Zr4Fe4Si5P2 (I4/mmm)

The starting structure is that of Co4Hf4Si7 (I4/mmm), with Co replaced by Fe, the Si on one of its sites replaced by P, and Hf replaced by Zr.

Method
VASP relaxed the atoms and the lattice in PBE, with PBE PAW potentials (Si, P, Fe_pv, Zr_sv), a 520 eV cutoff, Gaussian smearing of 0.1 eV and 6×6×6 k-points along the computed cell's own vectors. The spins are collinear and spin–orbit coupling is left out, so no moment has an orbital part. An atom's moment is the part within a sphere round it, so the atoms' moments needn't add up to the cell's.

Computing times, on virtual CPUs of a shared server
Method | k-points | Work | Runs | Total CPU time
PBE (VASP) | 6×6×6 | 1 cell of 30 atoms, relaxed | 4 | 12 h
A total includes any relaxation, mostly from another method's geometry, and further runs for band edges, spin states, other properties or references, whose cells and meshes can differ.

The PBE formation energy is against the pure elements, each relaxed by the same method, and has no fitted corrections. In a test on known compounds, such values lay typically 0.05 eV per atom from measured enthalpies, and over 0.18 in one case of ten. It doesn't show whether the crystal is stable against other compounds.

Structure
The crystal is tetragonal (I4/mmm). Its 30-atom cell in POSCAR format:
Zr4Fe4Si5P2
1.0
0 0 -5.1077
6.4271 -6.4271 -2.5539
-6.4271 -6.4271 2.5539
Si P Fe Zr
10 4 8 8
Direct
0.7114 0 0.4229
0.2886 0 0.5771
0.2886 0.4229 0
0.7114 0.5771 0
0.5 0.4107 0.4107
0.5 0.5893 0.5893
0.0893 0.4107 0.5893
0.9107 0.5893 0.4107
0.7502 0 0
0.2498 0 0
0 0.7047 0.7047
0 0.2953 0.2953
0.2953 0.7047 0.2953
0.7047 0.2953 0.7047
0.3957 0.5 0.7914
0.1043 0.5 0.2086
0.8957 0.2086 0.5
0.6043 0.7914 0.5
0.8957 0.5 0.7914
0.6043 0.5 0.2086
0.1043 0.7914 0.5
0.3957 0.2086 0.5
0.8615 0 0.7229
0.1385 0 0.2771
0.1385 0.7229 0
0.8615 0.2771 0
0.5 0.199 0.199
0.5 0.801 0.801
0.301 0.199 0.801
0.699 0.801 0.199

Spin moments in μB, in the same order of atoms:
PBE: 0.00 0.00 0.00 0.00 0.00 0.00 0.00 0.00 0.00 0.00 0.00 0.00 0.00 0.00 0.00 0.00 0.00 0.00 0.00 0.00 0.00 0.00 0.00 0.00 0.00 0.00 0.00 0.00 0.00 0.00

Results
Property | Method and value
Net spin moment of the 30-atom cell | PBE gives 0.00 μB
Formation energy | PBE gives −0.781 eV/atom
Volume | PBE gives 14.07 Å³ per atom

In PBE the state given has no atom with a moment of 0.1 μB or more, and no gap or one of under 0.1 eV. Its spins started with sizes of 3 μB on Fe. The crystal was first relaxed from a start with parallel spins, and two other patterns of signs were then tried at that geometry. Both ended with much the same moments as the first. An order that wasn't tried may lie lower. The relaxation kept the symmetry of the atoms and their starting spins. Any distortions of under 0.02 Å were then averaged out.